Relaxed structures: BaPdO3

Films of BaPdO3 with (11-20) faces were cut to different thicknesses. Each has the bulk's composition, and bare surfaces. Indices refer to the conventional cell of the ordered crystal (P63mc). The in-plane lattice was held at the bulk's, and all atoms relaxed.

BaPdO3 (P63mc), relaxed in r2SCAN+rVV10:
{"group": "P6_3mc", "cell": {"a": 5.675, "c": 5.292}, "sites": [["Ba", "2b", "1/3", "2/3", 0.9899], ["O", "6c", 0.154, 0.3081, 0.4024], ["Pd", "2a", 0, 0, 0.154]]}

The (11-20) surface of BaPdO3 (P63mc), 5.7 Å film, relaxed in HSE06:
20
Lattice="5.309 0 0 0 9.9347 0 0 0 18.42" pbc="T T F"
O 0.51 4.198 6.76
O 3.165 5.737 6.76
Ba 0.026 1.906 7.895
Ba 2.68 8.029 7.895
O 3.208 3.473 8.005
Pd 1.844 4.948 7.979
Pd 4.499 4.987 7.979
O 0.553 6.462 8.005
O 3.166 0.766 9.088
O 0.511 9.168 9.088
O 0.511 4.201 9.332
O 3.166 5.734 9.332
Pd 4.499 0.02 10.441
O 0.553 1.495 10.415
O 3.208 8.44 10.415
Pd 1.844 9.915 10.441
Ba 2.68 3.062 10.525
Ba 0.026 6.873 10.525
O 3.165 0.77 11.66
O 0.51 9.165 11.66

The (11-20) surface of BaPdO3 (P63mc), 5.7 Å film, relaxed in PBEsol:
20
Lattice="5.3471 0 0 0 9.794 0 0 0 18.42" pbc="T T F"
O 0.516 4.129 6.735
O 3.19 5.665 6.735
Ba 0.014 1.864 7.924
Ba 2.688 7.93 7.924
O 3.236 3.392 7.988
Pd 1.862 4.874 7.962
Pd 4.535 4.92 7.962
O 0.562 6.402 7.988
O 3.189 0.766 9.091
O 0.515 9.028 9.091
O 0.515 4.131 9.329
O 3.189 5.663 9.329
O 0.562 1.505 10.432
O 3.236 8.289 10.432
Pd 4.535 0.023 10.458
Ba 2.688 3.033 10.496
Ba 0.014 6.761 10.496
Pd 1.862 9.771 10.458
O 3.19 0.768 11.685
O 0.516 9.026 11.685

The (11-20) surface of BaPdO3 (P63mc), 5.7 Å film, relaxed in r2SCAN:
20
Lattice="5.3253 0 0 0 9.9072 0 0 0 18.42" pbc="T T F"
O 0.503 4.182 6.716
O 3.165 5.725 6.716
Ba 0.07 1.882 7.901
Ba 2.732 8.025 7.901
O 3.204 3.434 7.976
Pd 1.84 4.935 7.951
Pd 4.503 4.973 7.951
O 0.542 6.473 7.976
O 3.164 0.775 9.089
O 0.502 9.132 9.089
O 0.502 4.179 9.331
O 3.164 5.729 9.331
O 0.542 1.519 10.444
O 3.204 8.388 10.444
Pd 4.503 0.019 10.469
Ba 2.732 3.072 10.519
Ba 0.07 6.835 10.519
Pd 1.84 9.888 10.469
O 3.165 0.771 11.704
O 0.503 9.136 11.704

The (11-20) surface of BaPdO3 (P63mc), 5.7 Å film, relaxed in r2SCAN+rVV10:
20
Lattice="5.2917 0 0 0 9.8293 0 0 0 18.42" pbc="T T F"
O 0.492 4.146 6.701
O 3.138 5.683 6.701
Ba 0.105 1.852 7.908
Pd 1.82 4.897 7.939
Pd 4.466 4.932 7.939
Ba 2.75 7.977 7.908
O 3.173 3.391 7.962
O 0.527 6.439 7.962
O 3.136 0.775 9.094
O 0.49 9.054 9.094
O 0.49 4.14 9.326
O 3.136 5.69 9.326
Pd 4.466 0.018 10.481
O 0.527 1.524 10.458
Ba 2.75 3.063 10.512
Ba 0.105 6.767 10.512
O 3.173 8.305 10.458
Pd 1.82 9.812 10.481
O 3.138 0.768 11.719
O 0.492 9.061 11.719

The (11-20) surface of BaPdO3 (P63mc), 8.5 Å film, relaxed in HSE06:
30
Lattice="5.309 0 0 0 9.9347 0 0 0 21.2471" pbc="T T F"
O 0.425 4.178 6.571
O 3.079 5.757 6.571
O 3.126 3.461 7.839
Pd 1.763 4.943 7.774
Pd 4.417 4.992 7.774
O 0.471 6.474 7.839
Ba 0.008 1.973 7.945
Ba 2.663 7.962 7.945
O 0.431 4.189 9.117
O 3.085 5.745 9.117
O 3.366 0.715 9.311
O 0.711 9.219 9.311
Pd 2.024 0.012 10.624
O 0.697 1.49 10.624
Ba 2.651 3.456 10.624
Ba 5.305 6.478 10.624
O 3.351 8.444 10.624
Pd 4.678 9.922 10.624
O 3.366 0.715 11.936
O 0.711 9.219 11.936
O 0.431 4.189 12.13
O 3.085 5.745 12.13
Ba 0.008 1.973 13.302
Ba 2.663 7.962 13.302
O 3.126 3.461 13.408
O 0.471 6.474 13.408
Pd 1.763 4.943 13.473
Pd 4.417 4.992 13.473
O 0.425 4.178 14.676
O 3.079 5.757 14.676

The (11-20) surface of BaPdO3 (P63mc), 8.5 Å film, relaxed in PBEsol:
30
Lattice="5.3471 0 0 0 9.794 0 0 0 21.2471" pbc="T T F"
O 0.454 4.108 6.59
O 3.127 5.686 6.59
Pd 1.804 4.867 7.801
Pd 4.477 4.927 7.801
O 3.178 3.383 7.865
O 0.505 6.411 7.865
Ba 5.331 1.928 7.979
Ba 2.658 7.866 7.979
O 0.459 4.123 9.154
O 3.132 5.671 9.154
O 3.35 0.72 9.302
O 0.677 9.074 9.302
Pd 2.001 0.014 10.624
O 0.661 1.499 10.624
Ba 2.658 3.394 10.624
Ba 5.331 6.4 10.624
O 3.335 8.295 10.624
Pd 4.674 9.78 10.624
O 3.35 0.72 11.945
O 0.677 9.074 11.945
O 0.459 4.123 12.093
O 3.132 5.671 12.093
Ba 5.331 1.928 13.268
Ba 2.658 7.866 13.268
O 3.178 3.383 13.382
Pd 1.804 4.867 13.446
Pd 4.477 4.927 13.446
O 0.505 6.411 13.382
O 0.454 4.108 14.657
O 3.127 5.686 14.657

The (11-20) surface of BaPdO3 (P63mc), 8.5 Å film, relaxed in r2SCAN:
30
Lattice="5.3253 0 0 0 9.9072 0 0 0 21.2471" pbc="T T F"
O 0.423 4.162 6.548
O 3.086 5.745 6.548
O 3.127 3.422 7.833
Pd 1.764 4.93 7.769
Pd 4.427 4.977 7.769
O 0.464 6.485 7.833
Ba 0.048 1.95 7.94
Ba 2.711 7.957 7.94
O 0.427 4.169 9.134
O 3.09 5.738 9.134
O 3.353 0.727 9.291
O 0.69 9.18 9.291
Pd 2.009 0.012 10.624
O 0.678 1.511 10.624
Ba 2.709 3.435 10.624
Ba 0.047 6.472 10.624
O 3.34 8.396 10.624
Pd 4.671 9.895 10.624
O 3.353 0.727 11.956
O 0.69 9.18 11.956
O 0.427 4.169 12.113
O 3.09 5.738 12.113
Ba 0.048 1.95 13.307
Ba 2.711 7.957 13.307
O 3.127 3.422 13.414
O 0.464 6.485 13.414
Pd 1.764 4.93 13.479
Pd 4.427 4.977 13.479
O 0.423 4.162 14.699
O 3.086 5.745 14.699

The (11-20) surface of BaPdO3 (P63mc), 8.5 Å film, relaxed in r2SCAN+rVV10:
30
Lattice="5.2917 0 0 0 9.8293 0 0 0 21.2471" pbc="T T F"
O 0.411 4.127 6.554
O 3.057 5.702 6.554
O 3.093 3.378 7.842
Pd 1.743 4.893 7.78
Pd 4.389 4.936 7.78
O 0.447 6.451 7.842
Ba 0.084 1.921 7.944
Ba 2.73 7.908 7.944
O 0.413 4.129 9.149
O 3.059 5.7 9.149
O 3.324 0.727 9.288
O 0.678 9.102 9.288
Pd 1.99 0.011 10.624
O 0.667 1.513 10.624
Ba 2.736 3.402 10.624
Ba 0.09 6.427 10.624
O 3.313 8.316 10.624
Pd 4.635 9.818 10.624
O 3.324 0.727 11.959
O 0.678 9.102 11.959
O 0.413 4.129 12.098
O 3.059 5.7 12.098
Ba 0.084 1.921 13.304
Ba 2.73 7.908 13.304
O 3.093 3.378 13.405
O 0.447 6.451 13.405
Pd 1.743 4.893 13.467
Pd 4.389 4.936 13.467
O 0.411 4.127 14.693
O 3.057 5.702 14.693

The (11-20) surface of BaPdO3 (P63mc), 11.3 Å film, relaxed in HSE06:
40
Lattice="5.309 0 0 0 9.9347 0 0 0 24.0742" pbc="T T F"
O 5.177 4.2 6.683
O 2.522 5.735 6.683
Ba 0.379 1.967 7.881
Pd 3.844 4.943 7.903
Pd 1.189 4.992 7.903
Ba 3.034 7.968 7.881
O 2.486 3.469 7.96
O 5.14 6.466 7.96
O 3.678 0.724 9.134
O 1.023 9.211 9.134
O 5.169 4.178 9.238
O 2.514 5.756 9.238
Pd 2.339 0.007 10.443
Pd 4.993 9.928 10.443
O 1.019 1.489 10.468
O 3.674 8.445 10.468
Ba 3.012 3.378 10.682
Ba 0.357 6.557 10.682
O 3.678 0.742 11.732
O 1.024 9.193 11.732
O 1.024 4.226 12.342
O 3.678 5.709 12.342
Ba 0.357 1.59 13.392
Ba 3.012 8.345 13.392
O 3.674 3.478 13.606
Pd 2.339 4.974 13.631
Pd 4.993 4.961 13.631
O 1.019 6.457 13.606
O 2.514 0.789 14.836
O 5.169 9.146 14.836
O 1.023 4.244 14.94
O 3.678 5.691 14.94
O 5.14 1.499 16.114
O 2.486 8.436 16.114
Pd 1.189 0.024 16.171
Ba 3.034 3 16.194
Ba 0.379 6.935 16.194
Pd 3.844 9.91 16.171
O 2.522 0.768 17.392
O 5.177 9.167 17.392

The (11-20) surface of BaPdO3 (P63mc), 11.3 Å film, relaxed in PBEsol:
40
Lattice="5.3471 0 0 0 9.794 0 0 0 24.0742" pbc="T T F"
O 0.399 4.135 6.655
O 3.073 5.659 6.655
Ba 5.336 1.935 7.943
O 3.119 3.384 7.946
Pd 1.746 4.87 7.884
Pd 4.42 4.924 7.884
O 0.446 6.41 7.946
Ba 2.663 7.859 7.943
O 3.335 0.72 9.176
O 0.399 4.126 9.239
O 3.073 5.668 9.239
O 0.661 9.074 9.176
Pd 1.989 0.007 10.494
O 0.66 1.497 10.518
O 3.333 8.297 10.518
Pd 4.662 9.787 10.494
Ba 2.661 3.336 10.663
Ba 5.334 6.458 10.663
O 3.337 0.744 11.791
O 0.663 9.05 11.791
O 0.663 4.153 12.283
O 3.337 5.641 12.283
Ba 5.334 1.561 13.411
Ba 2.661 8.233 13.411
O 3.333 3.4 13.556
Pd 1.989 4.904 13.58
Pd 4.662 4.89 13.58
O 0.66 6.394 13.556
O 3.073 0.771 14.835
O 0.399 9.023 14.835
O 0.661 4.177 14.898
O 3.335 5.617 14.898
O 0.446 1.513 16.129
Ba 2.663 2.962 16.131
Ba 5.336 6.832 16.131
O 3.119 8.281 16.129
Pd 4.42 0.027 16.19
Pd 1.746 9.767 16.19
O 3.073 0.762 17.419
O 0.399 9.032 17.419

The (11-20) surface of BaPdO3 (P63mc), 11.3 Å film, relaxed in r2SCAN:
40
Lattice="5.3253 0 0 0 9.9072 0 0 0 24.0742" pbc="T T F"
O 5.227 4.183 6.65
O 2.565 5.725 6.65
Ba 0.387 1.943 7.882
O 2.53 3.43 7.945
Pd 3.89 4.93 7.888
Pd 1.227 4.977 7.888
O 5.193 6.477 7.945
Ba 3.05 7.964 7.882
O 3.646 0.74 9.136
O 0.984 9.168 9.136
O 5.219 4.156 9.245
O 2.556 5.751 9.245
Pd 2.306 0.006 10.464
O 0.983 1.511 10.488
O 3.645 8.396 10.488
Pd 4.969 9.901 10.464
Ba 3.039 3.362 10.678
Ba 0.376 6.545 10.678
O 3.648 0.749 11.772
O 0.985 9.158 11.772
O 0.985 4.204 12.303
O 3.648 5.703 12.303
Ba 0.376 1.592 13.396
Ba 3.039 8.315 13.396
O 3.645 3.442 13.586
Pd 4.969 4.947 13.611
Pd 2.306 4.96 13.611
O 0.983 6.465 13.586
O 2.556 0.797 14.829
O 5.219 9.11 14.829
O 0.984 4.214 14.939
O 3.646 5.693 14.939
O 5.193 1.523 16.13
O 2.53 8.384 16.13
Pd 1.227 0.024 16.186
Ba 3.05 3.011 16.192
Ba 0.387 6.897 16.192
Pd 3.89 9.883 16.186
O 2.565 0.771 17.424
O 5.227 9.136 17.424

The (11-20) surface of BaPdO3 (P63mc), 11.3 Å film, relaxed in r2SCAN+rVV10:
40
Lattice="5.2917 0 0 0 9.8293 0 0 0 24.0742" pbc="T T F"
O 5.217 4.145 6.656
O 2.571 5.684 6.656
Ba 0.387 1.911 7.897
Pd 1.243 4.938 7.898
Pd 3.888 4.892 7.898
Ba 3.033 7.918 7.897
O 2.54 3.388 7.952
O 5.186 6.441 7.952
O 3.595 0.743 9.153
O 0.949 9.086 9.153
O 5.209 4.117 9.258
O 2.563 5.712 9.258
Pd 2.263 0.006 10.484
O 0.948 1.513 10.508
O 3.594 8.316 10.508
Pd 4.909 9.823 10.484
Ba 3.035 3.331 10.679
Ba 0.389 6.498 10.679
O 3.597 0.749 11.795
O 0.951 9.08 11.795
O 0.951 4.166 12.279
O 3.597 5.664 12.279
Ba 0.389 1.583 13.395
Ba 3.035 8.246 13.395
O 3.594 3.401 13.566
Pd 2.263 4.921 13.59
Pd 4.909 4.909 13.59
O 0.948 6.428 13.566
O 2.563 0.798 14.816
O 5.209 9.032 14.816
O 0.949 4.172 14.921
O 3.595 5.658 14.921
O 5.186 1.527 16.122
O 2.54 8.303 16.122
Pd 1.243 0.023 16.176
Ba 3.033 3.003 16.177
Ba 0.387 6.826 16.177
Pd 3.888 9.806 16.176
O 2.571 0.77 17.418
O 5.217 9.06 17.418
